Hexagonal BaSc2Zr from first principles

BaSc2Zr was derived from BaY2Zr (P-6m2; itself made from LaY by substitution) by replacing Y by Sc.

How was it computed?
The geometry is from PBEsol (VASP, 500 eV cutoff) under symmetry constraints. Values from the machine-learned potential PET-OMat-S follow a separate relaxation.

Computing times, on virtual CPUs of a shared server
Method | k-points | One run
PBEsol (VASP) | 11×11×3 | 2.9 min on 1 CPU
PET-OMat-S | n/a | under 1 s on 1 CPU
One run is the wall time to compute the 4-atom cell from scratch, at fixed geometry with those k-points, plus any analysis of its bands, orbitals and charges, which differs between methods.

A machine-learned potential finds that this structure, once disturbed, distorts and gains at least 131 meV per atom. The density of states is a broadened average over interpolated bands, and can be 20% or more from the value at the Fermi level itself. In a related crystal, the mean Fermi velocity still moved on a denser k-mesh. The Fermi velocity is from interpolated bands, which at times puts it 10 to 20% too low.

What does the calculation predict?
Formation energy (eV/atom): PBEsol gives 0.253, PET-OMat-S gives 0.273
Volume per atom (Å³): PBEsol gives 27.90, PET-OMat-S gives 29.32
Bulk modulus (GPa): PET-OMat-S gives 37
Density of states at E_F (states/eV per atom): PBEsol gives 1.45
Mean Fermi velocity (10⁵ m/s): PBEsol gives 2.1

It has no band gap in PBEsol, and the states at the Fermi level are mainly Sc d and Zr d.

What is known of its stability?
At 0 K, PET-OMat-S finds it unstable, with imaginary vibration in a supercell of 64 atoms (down to 38i cm⁻¹). In PBEsol it is unstable against its elements.

Where are the atoms?
The crystal is hexagonal (P-6m2). Its primitive cell in extended XYZ format, in Å:
4
Lattice="2.9282 0 -1.6906 -2.9282 0 -1.6906 0 11.2717 0" pbc="T T T"
Sc 0 3.215 0
Sc 0 8.057 0
Zr -0.976 5.636 -1.691
Ba 0.976 0 -1.691